Relaxed structures: TaNbO5

One point defect at a time was put into TaNbO5: O vacancy (site 1 of 6); Nb vacancy; Ta-on-Nb antisite. The perfect cell has 28 atoms. Its lattice was held, and the atoms relaxed.

A neutral O vacancy (site 1 of 6) in TaNbO5 (C2), 28-atom cell, relaxed in r2SCAN (VASP):
27
Lattice="6.4129 -2.4399 0.0092 -1.3584 4.8799 5.3856 -1.3584 -4.8799 5.3856" pbc="T T T"
O 2.117 0.34 2.03
Nb 3.948 -3.663 2.657
O 5.73 -2.938 2.676
Nb 1.1 -1.167 2.71
O 2.929 -2.115 3.367
O 0.392 -2.702 3.881
O 0.441 2.176 3.907
O 3.966 -4.64 4.191
O 3.946 0.271 4.188
O 1.434 -5.2 4.734
O 1.443 -0.353 4.724
Ta 3.251 -1.26 5.32
Ta 3.297 -6.119 5.383
Ta 0.418 -3.674 5.407
O 5.055 -1.932 5.385
Ta 0.436 1.177 5.453
O 2.296 2.095 6.029
O 2.215 -2.766 6.069
O -0.281 -2.198 6.608
O -0.236 2.709 6.581
O 3.289 -5.142 6.903
O 3.267 -0.264 6.87
O 0.759 0.338 7.401
Nb 2.591 -3.601 8.062
Nb -0.253 -1.215 8.135
O -2.037 -0.499 8.101
O 1.591 -2.088 8.769

A neutral O vacancy (site 1 of 6) in TaNbO5 (C2), 28-atom cell, relaxed in PBEsol (Quantum ESPRESSO):
27
Lattice="6.4059 -2.4362 0.0162 -1.351 4.8724 5.361 -1.351 -4.8724 5.361" pbc="T T T"
O 2.142 0.345 2.035
Nb 3.951 -3.669 2.635
O 5.727 -2.931 2.671
Nb 1.102 -1.154 2.703
O 2.932 -2.111 3.353
O 0.41 -2.696 3.864
O 0.438 2.183 3.902
O 3.977 -4.661 4.169
O 3.961 0.274 4.187
O 1.464 -5.202 4.726
O 1.45 -0.355 4.701
Ta 3.266 -1.251 5.266
Ta 3.23 -6.091 5.355
Ta 0.478 -3.641 5.41
O 5.053 -1.952 5.367
Ta 0.435 1.164 5.446
O 2.212 -2.762 6.041
O 2.286 2.082 6.005
O -0.294 -2.215 6.572
O -0.229 2.696 6.555
O 3.267 -0.26 6.833
O 3.291 -5.124 6.884
O 0.763 0.33 7.373
Nb 2.599 -3.576 8.034
Nb -0.253 -1.217 8.104
O -2.024 -0.482 8.067
O 1.572 -2.087 8.719

A neutral Nb vacancy in TaNbO5 (C2), 28-atom cell, spin-polarized, relaxed in r2SCAN (VASP):
27
Lattice="6.4129 -2.4399 0.0092 -1.3584 4.8799 5.3856 -1.3584 -4.8799 5.3856" pbc="T T T"
O 1.954 0.227 1.904
Nb 4.053 -3.679 2.57
Nb 1.177 -1.244 2.691
O -0.657 -0.53 2.715
O 3.023 -2.038 3.323
O 0.45 -2.788 3.874
O 0.464 2.122 3.858
O 3.91 -4.574 4.179
O 4.25 0.529 4.161
O 1.452 -5.286 4.732
O 1.541 -0.346 4.702
O 5.039 -1.933 5.333
Ta 3.164 -1.43 5.31
O 4.993 -6.739 5.374
Ta 0.414 1.156 5.421
Ta 0.447 -3.748 5.458
O 2.248 -2.864 5.935
O 2.279 2.131 6.043
O -0.301 -2.18 6.519
O -0.256 2.622 6.553
O 3.254 -0.265 6.809
O 0.701 0.296 7.377
Nb -0.264 -1.25 8.047
O 4.219 -3.15 8.158
O 3.265 -4.254 8.325
O 1.524 -2.077 8.638
Ta 1.854 -1.43 10.287

A neutral Nb vacancy in TaNbO5 (C2), 28-atom cell, spin-polarized, relaxed in PBEsol (Quantum ESPRESSO):
27
Lattice="6.4059 -2.4362 0.0162 -1.351 4.8724 5.361 -1.351 -4.8724 5.361" pbc="T T T"
O 1.956 0.225 1.9
Nb 4.039 -3.673 2.549
Nb 1.157 -1.252 2.698
O -0.658 -0.524 2.696
O 4.602 0.625 2.954
O 3.027 -2.031 3.302
O 0.473 2.125 3.838
O 0.466 -2.772 3.864
O 3.907 -4.568 4.161
O 4.257 0.523 4.168
O 1.548 -0.347 4.682
O 5.042 -1.935 5.315
Ta 3.168 -1.437 5.275
O 4.992 -6.722 5.35
Ta 0.426 1.15 5.405
Ta 0.452 -3.747 5.463
O 2.258 -2.873 5.913
O 2.277 2.124 6.011
O -0.282 -2.174 6.493
O -0.251 2.613 6.528
O 3.256 -0.262 6.772
O 0.719 0.309 7.348
Nb -0.262 -1.233 8.025
O 4.234 -3.144 8.131
O 1.536 -2.077 8.58
O 0.108 -0.408 10.069
Ta 1.857 -1.428 10.23

A neutral Ta-on-Nb antisite in TaNbO5 (C2), 28-atom cell, relaxed in r2SCAN (VASP):
28
Lattice="6.4129 -2.4399 0.0092 -1.3584 4.8799 5.3856 -1.3584 -4.8799 5.3856" pbc="T T T"
O 2.117 0.349 2.035
Nb 3.954 -3.645 2.66
O 5.732 -2.938 2.701
Nb 1.089 -1.204 2.742
O 2.941 -2.101 3.364
O 0.428 -2.699 3.898
O 0.434 2.18 3.905
O 3.953 -4.612 4.188
O 3.947 0.265 4.187
O 1.45 -5.22 4.737
O 1.44 -0.346 4.737
Ta 3.262 -6.146 5.324
Ta 3.274 -1.23 5.319
O -1.353 -4.367 5.39
Ta 0.44 -3.69 5.446
O -1.355 0.51 5.392
Ta 0.44 1.182 5.452
O 2.248 2.095 6.044
O 2.252 -2.782 6.053
O -0.25 -2.172 6.6
O -0.253 2.713 6.598
O 3.267 -5.146 6.873
O 3.263 -0.26 6.882
O 0.749 0.346 7.422
Ta 2.584 -3.644 8.008
O 4.372 -2.942 8.089
Nb -0.272 -1.2 8.128
O 1.594 -2.096 8.751

A neutral Ta-on-Nb antisite in TaNbO5 (C2), 28-atom cell, relaxed in PBEsol (Quantum ESPRESSO):
28
Lattice="6.4059 -2.4362 0.0162 -1.351 4.8724 5.361 -1.351 -4.8724 5.361" pbc="T T T"
O 2.118 0.352 2.031
Nb 3.955 -3.637 2.637
O 5.729 -2.927 2.696
Nb 1.089 -1.199 2.747
O 2.939 -2.094 3.35
O 0.433 -2.688 3.891
O 0.44 2.185 3.899
O 3.953 -4.61 4.166
O 3.949 0.261 4.166
O 1.457 -5.215 4.721
O 1.446 -0.349 4.72
Ta 3.264 -6.142 5.289
Ta 3.277 -1.233 5.28
O -1.346 -4.369 5.365
Ta 0.444 -3.691 5.44
O -1.348 0.501 5.367
Ta 0.444 1.174 5.447
O 2.255 -2.78 6.026
O 2.249 2.089 6.019
O -0.242 -2.175 6.58
O -0.246 2.702 6.578
O 3.272 -5.131 6.839
O 3.263 -0.253 6.847
O 0.757 0.349 7.394
Ta 2.593 -3.632 7.959
O 4.377 -2.928 8.059
Nb -0.265 -1.195 8.109
O 1.6 -2.088 8.712
